Relaxed structures: Fe2CoPd

Films of Fe2CoPd with (110) faces were cut to different thicknesses. Each has the bulk's composition, and bare surfaces. Indices refer to the conventional cell of the ordered crystal (P4/mmm). The in-plane lattice was held at the bulk's, and all atoms relaxed.

The (110) surface of Fe2CoPd (P4/mmm), 3.9 Å film, spin-polarized, relaxed in PBE (VASP):
8
Lattice="6.7578 0 0 0 3.8731 0 0 0 14.9396" pbc="T T F"
Pd 0 0 6.494
Co 3.379 0 6.518
Fe 1.908 1.937 6.616
Fe 4.85 1.937 6.616
Fe 1.908 0 8.324
Fe 4.85 0 8.324
Pd 0 1.937 8.446
Co 3.379 1.937 8.422
